Relaxed structures: Ba2CeWS6

In Ba2CeWS6, every Ba atom was replaced by Ca, Sr or Pb. Each began in the structure of Ba2CeWS6, and the atoms and the lattice relaxed within its symmetry.

Sr2CeWS6 (P4/mmm), held on the lattice of Ba2CeWS6, relaxed in PBEsol (VASP):
{"group": "P4/mmm", "cell": {"a": 4.991, "c": 9.983}, "sites": [["Ce", "1b", 0, 0, 0.5], ["S", "2e", 0, 0.5, 0.5], ["S", "2f", 0, 0.5, 0], ["S", "2g", 0, 0, 0.2363], ["Sr", "2h", 0.5, 0.5, 0.2396], ["W", "1a", 0, 0, 0]]}
